Relaxed structures: NbGe3

One point defect at a time was put into NbGe3: Nb-on-Ge antisite; Nb vacancy; Ge-on-Nb antisite. The perfect cell has 32 atoms. Its lattice was held, and the atoms relaxed.

NbGe3 (Pm-3n), relaxed in r2SCAN (VASP):
{"group": "Pm-3n", "cell": {"a": 5.137}, "sites": [["Ge", "6d", 0, 0.25, 0.5], ["Nb", "2a", 0, 0, 0]]}

A neutral Nb vacancy in NbGe3 (Pm-3n), 32-atom cell, relaxed in r2SCAN (VASP):
{"group": "Im-3", "cell": {"a": 10.273}, "sites": [["Ge", "24g", 0, 0.1253, 0.2507], ["Ge", "24g", 0, 0.3772, 0.2573], ["Nb", "6b", 0, 0, 0.5], ["Nb", "8c", 0.25, 0.25, 0.25]]}

A neutral Nb vacancy in NbGe3 (Pm-3n), 32-atom cell, relaxed in PBE (GPAW):
{"group": "Im-3", "cell": {"a": 10.345}, "sites": [["Ge", "24g", 0, 0.1254, 0.2508], ["Ge", "24g", 0, 0.377, 0.2552], ["Nb", "6b", 0, 0, 0.5], ["Nb", "8c", 0.25, 0.25, 0.25]]}

A neutral Ge-on-Nb antisite in NbGe3 (Pm-3n), 32-atom cell, relaxed in r2SCAN (VASP):
{"group": "Im-3", "cell": {"a": 10.273}, "sites": [["Ge", "2a", 0, 0, 0], ["Ge", "24g", 0, 0.1288, 0.2608], ["Ge", "24g", 0, 0.3776, 0.2517], ["Nb", "6b", 0, 0, 0.5], ["Nb", "8c", 0.25, 0.25, 0.25]]}

A neutral Ge-on-Nb antisite in NbGe3 (Pm-3n), 32-atom cell, relaxed in PBE (GPAW):
{"group": "Im-3", "cell": {"a": 10.345}, "sites": [["Ge", "2a", 0, 0, 0], ["Ge", "24g", 0, 0.1283, 0.2599], ["Ge", "24g", 0, 0.3773, 0.2508], ["Nb", "6b", 0, 0, 0.5], ["Nb", "8c", 0.25, 0.25, 0.25]]}
